Relaxed structures: Si2CGe

Biaxial strain was applied to Si2CGe in the (010) plane. Positive strain is tensile. Indices refer to the conventional cell of the ordered crystal (Cm). The atoms and the rest of the lattice relaxed, so that the only stress is the imposed one.

Si2CGe (Cm), relaxed in PBEsol (VASP) (doubtful):
{"group": "Cm", "cell": {"a": 18.532, "b": 3.402, "c": 5.996, "beta": 108.66}, "sites": [["C", "2a", 0.0263, 0, 0.3586], ["C", "2a", 0.381, 0, 0.3778], ["C", "2a", 0.3825, 0.5, 0.8872], ["Ge", "2a", 0.0397, 0.5, 0.8652], ["Ge", "2a", 0.2144, 0.5, 0.4087], ["Ge", "2a", 0.2166, 0, 0.8535], ["Si", "2a", 0.1364, 0, 0.4662], ["Si", "2a", 0.1694, 0.5, 0.0127], ["Si", "2a", 0.3505, 0, 0.01], ["Si", "2a", 0.353, 0.5, 0.5285], ["Si", "2a", 0.4895, 0.5, 0.0246], ["Si", "2a", 0.4907, 0, 0.4569]]}

Si2CGe (Cm), -2.4% biaxial strain in the (010) plane, relaxed in PBEsol (VASP):
{"group": "Cm", "cell": {"a": 18.093, "b": 3.478, "c": 5.851, "beta": 108.66}, "sites": [["C", "2a", 0.0257, 0, 0.3625], ["C", "2a", 0.3796, 0, 0.3762], ["C", "2a", 0.3821, 0.5, 0.8874], ["Ge", "2a", 0.0392, 0.5, 0.8697], ["Ge", "2a", 0.2138, 0.5, 0.4119], ["Ge", "2a", 0.2169, 0, 0.8546], ["Si", "2a", 0.1363, 0, 0.4606], ["Si", "2a", 0.1707, 0.5, 0.0089], ["Si", "2a", 0.3514, 0, 0.0095], ["Si", "2a", 0.3528, 0.5, 0.5279], ["Si", "2a", 0.4905, 0.5, 0.0237], ["Si", "2a", 0.4909, 0, 0.4572]]}

Si2CGe (Cm), -1.2% biaxial strain in the (010) plane, relaxed in PBEsol (VASP):
{"group": "Cm", "cell": {"a": 18.315, "b": 3.444, "c": 5.923, "beta": 108.66}, "sites": [["C", "2a", 0.0261, 0, 0.3606], ["C", "2a", 0.3803, 0, 0.377], ["C", "2a", 0.3823, 0.5, 0.8876], ["Ge", "2a", 0.0393, 0.5, 0.8675], ["Ge", "2a", 0.214, 0.5, 0.4097], ["Ge", "2a", 0.2167, 0, 0.8544], ["Si", "2a", 0.1365, 0, 0.4636], ["Si", "2a", 0.1698, 0.5, 0.0103], ["Si", "2a", 0.351, 0, 0.0099], ["Si", "2a", 0.3528, 0.5, 0.5285], ["Si", "2a", 0.4901, 0.5, 0.0239], ["Si", "2a", 0.4909, 0, 0.4571]]}

Si2CGe (Cm), +1.2% biaxial strain in the (010) plane, relaxed in PBEsol (VASP):
{"group": "Cm", "cell": {"a": 18.76, "b": 3.335, "c": 6.067, "beta": 108.66}, "sites": [["C", "2a", 0.026, 0, 0.3551], ["C", "2a", 0.3819, 0, 0.3788], ["C", "2a", 0.3825, 0.5, 0.8855], ["Ge", "2a", 0.0403, 0.5, 0.8612], ["Ge", "2a", 0.2161, 0.5, 0.4108], ["Ge", "2a", 0.2168, 0, 0.8526], ["Si", "2a", 0.1353, 0, 0.4703], ["Si", "2a", 0.1688, 0.5, 0.0186], ["Si", "2a", 0.3502, 0, 0.0095], ["Si", "2a", 0.3539, 0.5, 0.528], ["Si", "2a", 0.4883, 0.5, 0.0246], ["Si", "2a", 0.4901, 0, 0.4551]]}

Si2CGe (Cm), +2.4% biaxial strain in the (010) plane, relaxed in PBEsol (VASP) (doubtful):
{"group": "Cm", "cell": {"a": 18.983, "b": 3.299, "c": 6.139, "beta": 108.66}, "sites": [["C", "2a", 0.0257, 0, 0.3529], ["C", "2a", 0.3827, 0, 0.3806], ["C", "2a", 0.3828, 0.5, 0.8855], ["Ge", "2a", 0.0405, 0.5, 0.8593], ["Ge", "2a", 0.2164, 0.5, 0.4092], ["Ge", "2a", 0.2169, 0, 0.8529], ["Si", "2a", 0.1347, 0, 0.4739], ["Si", "2a", 0.1682, 0.5, 0.0199], ["Si", "2a", 0.35, 0, 0.0087], ["Si", "2a", 0.3544, 0.5, 0.5276], ["Si", "2a", 0.4878, 0.5, 0.0247], ["Si", "2a", 0.4899, 0, 0.4547]]}

Si2CGe (Cm), +2.4% biaxial strain in the (010) plane, other dimensions held, relaxed in PBEsol (VASP):
{"group": "Cm", "cell": {"a": 18.983, "b": 3.401, "c": 6.139, "beta": 108.66}, "sites": [["C", "2a", 0.0267, 0, 0.3574], ["C", "2a", 0.3826, 0, 0.3802], ["C", "2a", 0.3831, 0.5, 0.8888], ["Ge", "2a", 0.0396, 0.5, 0.8644], ["Ge", "2a", 0.2139, 0.5, 0.4027], ["Ge", "2a", 0.2161, 0, 0.8536], ["Si", "2a", 0.1368, 0, 0.4695], ["Si", "2a", 0.1685, 0.5, 0.0117], ["Si", "2a", 0.35, 0, 0.0094], ["Si", "2a", 0.3532, 0.5, 0.528], ["Si", "2a", 0.4889, 0.5, 0.0265], ["Si", "2a", 0.4907, 0, 0.4578]]}
